Relaxed structures: BeZn7Te8

In BeZn7Te8, one Zn atom in 14 (site 2 of 4) was replaced by Ga or Cd. All runs used one cell of 32 atoms, in which the atoms and the lattice relaxed.

BeZn7Te8 (Amm2), relaxed in HSE06 (VASP):
{"group": "Amm2", "cell": {"a": 8.601, "b": 8.602, "c": 12.137}, "sites": [["Be", "2b", 0.5, 0, 0.749], ["Te", "4c", 0.2501, 0, 0.1252], ["Te", "4c", 0.2646, 0, 0.6305], ["Te", "4d", 0, 0.2488, 0.3776], ["Te", "4e", 0.5, 0.2366, 0.8667], ["Zn", "2a", 0, 0, 0.2508], ["Zn", "2a", 0, 0, 0.7498], ["Zn", "2b", 0.5, 0, 0.2506], ["Zn", "8f", 0.2554, 0.2493, 0.4999]]}

Ga substituting for Zn (site 2 of 4) in BeZn7Te8 (Amm2), 1 in 14, relaxed in r2SCAN (our DFT code):
32
Lattice="0 -8.5884 0 8.6406 0 0 0 0 12.1114" pbc="T T T"
Zn 2.206 -6.426 0.018
Zn 6.434 -6.426 0.018
Zn 2.206 -2.162 0.018
Zn 6.434 -2.162 0.018
Te 2.155 0 1.525
Te 6.486 0 1.525
Te 2.272 -4.294 1.594
Te 6.369 -4.294 1.594
Zn 0 -4.294 3.044
Be 4.32 -4.294 3.003
Zn 0 0 3.045
Zn 4.32 0 3.025
Te 4.32 -6.324 4.425
Te 4.32 -2.265 4.425
Te 0 -6.456 4.593
Te 0 -2.133 4.593
Zn 2.227 -6.425 6.035
Zn 6.413 -6.425 6.035
Zn 2.227 -2.163 6.035
Zn 6.413 -2.163 6.035
Te 2.164 -4.294 7.583
Te 6.477 -4.294 7.583
Te 2.421 0 7.562
Te 6.219 0 7.562
Ga 0 0 8.974
Zn 0 -4.294 9.092
Zn 4.32 -4.294 9.099
Be 4.32 0 9.101
Te 4.32 -6.539 10.527
Te 4.32 -2.049 10.527
Te 0 -6.386 10.671
Te 0 -2.203 10.671

Ga substituting for Zn (site 2 of 4) in BeZn7Te8 (Amm2), 1 in 14, relaxed in PBEsol (our DFT code):
32
Lattice="0 -8.5223 0 8.5727 0 0 0 0 12.0143" pbc="T T T"
Zn 2.189 -6.379 0.018
Zn 6.384 -6.379 0.018
Zn 2.189 -2.144 0.018
Zn 6.384 -2.144 0.018
Te 2.137 0 1.514
Te 6.436 0 1.514
Te 2.254 -4.261 1.582
Te 6.319 -4.261 1.582
Zn 0 -4.261 3.02
Be 4.286 -4.261 2.975
Zn 0 0 3.023
Zn 4.286 0 3.003
Te 4.286 -6.271 4.384
Te 4.286 -2.251 4.384
Te 0 -6.406 4.559
Te 0 -2.117 4.559
Zn 2.211 -6.374 5.986
Zn 6.362 -6.374 5.986
Zn 2.211 -2.148 5.986
Zn 6.362 -2.148 5.986
Te 2.148 -4.261 7.524
Te 6.425 -4.261 7.524
Te 2.412 0 7.505
Te 6.16 0 7.505
Ga 0 0 8.881
Zn 0 -4.261 9.019
Zn 4.286 -4.261 9.029
Be 4.286 0 9.046
Te 4.286 -6.491 10.443
Te 4.286 -2.032 10.443
Te 0 -6.347 10.58
Te 0 -2.175 10.58

Ga substituting for Zn (site 2 of 4) in BeZn7Te8 (Amm2), 1 in 14, relaxed in HSE06 (VASP):
32
Lattice="0 -8.6116 0 8.6764 0 0 0 0 12.1501" pbc="T T T"
Zn 2.218 -6.447 0.017
Zn 6.458 -6.447 0.017
Zn 2.218 -2.164 0.017
Zn 6.458 -2.164 0.017
Te 2.165 0 1.536
Te 6.512 0 1.536
Te 2.293 -4.306 1.603
Te 6.383 -4.306 1.603
Be 4.338 -4.306 3.004
Zn 4.338 0 3.04
Zn 0 -4.306 3.054
Zn 0 0 3.059
Te 4.338 -6.326 4.429
Te 4.338 -2.286 4.429
Te 0 -6.472 4.613
Te 0 -2.14 4.613
Zn 2.243 -6.439 6.054
Zn 6.433 -6.439 6.054
Zn 2.243 -2.172 6.054
Zn 6.433 -2.172 6.054
Te 2.172 -4.306 7.613
Te 6.505 -4.306 7.613
Te 2.455 0 7.591
Te 6.222 0 7.591
Ga 0 0 8.97
Zn 0 -4.306 9.134
Zn 4.338 -4.306 9.131
Be 4.338 0 9.135
Te 4.338 -6.57 10.553
Te 4.338 -2.041 10.553
Te 0 -6.419 10.706
Te 0 -2.192 10.706

Cd substituting for Zn (site 2 of 4) in BeZn7Te8 (Amm2), 1 in 14, relaxed in r2SCAN (our DFT code):
32
Lattice="0 -8.6082 0 8.6191 0 0 0 0 12.1376" pbc="T T T"
Zn 2.221 -6.438 0.024
Zn 6.398 -6.438 0.024
Zn 2.221 -2.17 0.024
Zn 6.398 -2.17 0.024
Te 2.158 0 1.523
Te 6.461 0 1.523
Te 2.281 -4.304 1.602
Te 6.339 -4.304 1.602
Zn 0 -4.304 3.035
Be 4.31 -4.304 3.026
Zn 0 0 3.04
Zn 4.31 0 3.039
Te 4.31 -6.342 4.442
Te 4.31 -2.266 4.442
Te 0 -6.466 4.578
Te 0 -2.142 4.578
Zn 2.209 -6.438 6.043
Zn 6.41 -6.438 6.043
Zn 2.209 -2.17 6.043
Zn 6.41 -2.17 6.043
Te 2.152 -4.304 7.592
Te 6.467 -4.304 7.592
Te 2.358 0 7.561
Te 6.261 0 7.561
Zn 0 -4.304 9.118
Zn 4.31 -4.304 9.109
Cd 0 0 9.088
Be 4.31 0 9.074
Te 4.31 -6.56 10.526
Te 4.31 -2.048 10.526
Te 0 -6.357 10.743
Te 0 -2.251 10.743

Cd substituting for Zn (site 2 of 4) in BeZn7Te8 (Amm2), 1 in 14, relaxed in PBEsol (our DFT code):
32
Lattice="0 -8.5386 0 8.5486 0 0 0 0 12.0346" pbc="T T T"
Zn 2.205 -6.385 0.023
Zn 6.344 -6.385 0.023
Zn 2.205 -2.154 0.023
Zn 6.344 -2.154 0.023
Te 2.14 0 1.509
Te 6.408 0 1.509
Te 2.265 -4.269 1.591
Te 6.284 -4.269 1.591
Zn 0 -4.269 3.007
Be 4.274 -4.269 3.001
Zn 0 0 3.014
Zn 4.274 0 3.015
Te 4.274 -6.288 4.4
Te 4.274 -2.25 4.4
Te 0 -6.414 4.54
Te 0 -2.125 4.54
Zn 2.191 -6.388 5.992
Zn 6.357 -6.388 5.992
Zn 2.191 -2.15 5.992
Zn 6.357 -2.15 5.992
Te 2.135 -4.269 7.527
Te 6.414 -4.269 7.527
Te 2.341 0 7.502
Te 6.208 0 7.502
Zn 0 -4.269 9.037
Zn 4.274 -4.269 9.032
Cd 0 0 9.011
Be 4.274 0 9.002
Te 4.274 -6.511 10.433
Te 4.274 -2.028 10.433
Te 0 -6.306 10.651
Te 0 -2.232 10.651

Cd substituting for Zn (site 2 of 4) in BeZn7Te8 (Amm2), 1 in 14, relaxed in HSE06 (VASP):
32
Lattice="0 -8.6361 0 8.6466 0 0 0 0 12.1726" pbc="T T T"
Zn 2.231 -6.46 0.023
Zn 6.415 -6.46 0.023
Zn 2.231 -2.176 0.023
Zn 6.415 -2.176 0.023
Te 2.165 0 1.528
Te 6.481 0 1.528
Te 2.301 -4.318 1.611
Te 6.346 -4.318 1.611
Zn 0 -4.318 3.042
Be 4.323 -4.318 3.032
Zn 4.323 0 3.05
Zn 0 0 3.05
Te 4.323 -6.351 4.446
Te 4.323 -2.285 4.446
Te 0 -6.487 4.594
Te 0 -2.149 4.594
Zn 2.22 -6.461 6.061
Zn 6.427 -6.461 6.061
Zn 2.22 -2.175 6.061
Zn 6.427 -2.175 6.061
Te 2.159 -4.318 7.614
Te 6.487 -4.318 7.614
Te 2.373 0 7.595
Te 6.274 0 7.595
Zn 0 -4.318 9.145
Zn 4.323 -4.318 9.136
Cd 0 0 9.115
Be 4.323 0 9.1
Te 4.323 -6.595 10.546
Te 4.323 -2.041 10.546
Te 0 -6.381 10.772
Te 0 -2.255 10.772
